Cubic FeCoNiPb from first principles

This crystal was built from MnCoCuPb (F-43m; itself made from Ni2MnIn by substitution) by replacing Mn by Fe, then replacing Cu by Ni.

VASP relaxed the cell in PBE, with PBE PAW potentials (Fe, Co, Ni, Pb_d), a 500 eV cutoff, Gaussian smearing of 0.1 eV. A copy was also relaxed with the machine-learned potential PET-OMat-S.

Computing times, on virtual CPUs of a shared server
Method | k-points | One run
PBE (VASP) | 10×10×10 | 1.7 min on 1 CPU
PET-OMat-S | n/a | under 1 s on 1 CPU
One run is the wall time to compute the 4-atom cell from scratch, at fixed geometry with those k-points, plus any analysis of its bands, orbitals and charges, which differs between methods.

A machine-learned potential finds that this structure, once disturbed, distorts and gains at least 63 meV per atom. The density of states is a broadened average over interpolated bands, and can be 20% or more from the value at the Fermi level itself. Bulk FeCoNiPb was computed with parallel spins. At its relaxed geometry under PBE, one antiparallel start ends within 15 meV per magnetic atom, so the true order is left open.

data_FeCoNiPb
_symmetry_space_group_name_H-M 'F-43m'
_symmetry_Int_Tables_number 216
_cell_length_a 6.118
_cell_length_b 6.118
_cell_length_c 6.118
_cell_angle_alpha 90
_cell_angle_beta 90
_cell_angle_gamma 90
loop_
_atom_site_label
_atom_site_fract_x
_atom_site_fract_y
_atom_site_fract_z
Fe1 0 0 0.5
Co1 0.25 0.25 0.25
Ni1 0.25 0.25 0.75
Pb1 0 0 0

At 0 K, PET-OMat-S finds it unstable against strain. In PBE it is unstable against its elements.

Property | Method and value
Formation energy (eV/atom) | PBE gives 0.327, PET-OMat-S gives 0.342
Spin moment per atom (μB) | PBE gives 1.09
Volume per atom (Å³) | PBE gives 14.31, PET-OMat-S gives 14.26
Density of states at E_F (states/eV per atom) | PBE gives 1.28

It has no band gap in PBE, and the states at the Fermi level are mainly Co d, Ni d and Fe d. The force field EAM disagrees on the volume per atom, giving 15.66 Å³.